Trigonal Ta2WC3 from first principles

This crystal was derived from Ta2VC3 (P-3m1; itself made from TaC by substitution) by replacing V by W.

How was it computed?
The geometry is from PBE (VASP, 520 eV cutoff) under symmetry constraints. Values from the machine-learned potential PET-OMat-S follow a separate relaxation.

Computing times, on virtual CPUs of a shared server
Method | k-points | One run
PBE (VASP) | 13×13×5 | not given
r2SCAN (GPAW) | 13×13×5 | 4.3 min on 2 CPUs
PET-OMat-S | n/a | under 1 s on 1 CPU
One run is the wall time to compute the 6-atom cell from scratch, at fixed geometry with those k-points, plus any analysis of its bands, orbitals and charges, which differs between methods.

A machine-learned potential finds that this structure, once disturbed, distorts and gains at least 8 meV per atom. The density of states is a broadened average over interpolated bands, and can be 20% or more from the value at the Fermi level itself. The formation energy's elemental references include diamond-cubic C.

Where are the atoms?
{"space_group": "P-3m1 (No. 164)", "abc_angstrom": [3.143, 3.143, 7.7], "angles": [90, 90, 120], "sites": [["C", "2d", 0.3333, 0.6667, 0.338], ["C", "1a", 0, 0, 0], ["W", "1b", 0, 0, 0.5], ["Ta", "2d", 0.6667, 0.3333, 0.1685]]}

What does the calculation predict?
Formation energy (eV/atom): PBE gives −0.353, PET-OMat-S gives −0.334
Volume per atom (Å³): PBE gives 10.98, PET-OMat-S gives 10.98
Bulk modulus (GPa): PET-OMat-S gives 340
Density of states at E_F (states/eV per atom): PBE gives 0.40

It has no band gap in PBE, and the states at the Fermi level are mainly Ta d and W d.

What is known of its stability?
At 0 K, PET-OMat-S finds it unstable, with imaginary vibration in a supercell of 24 atoms (down to 126i cm⁻¹).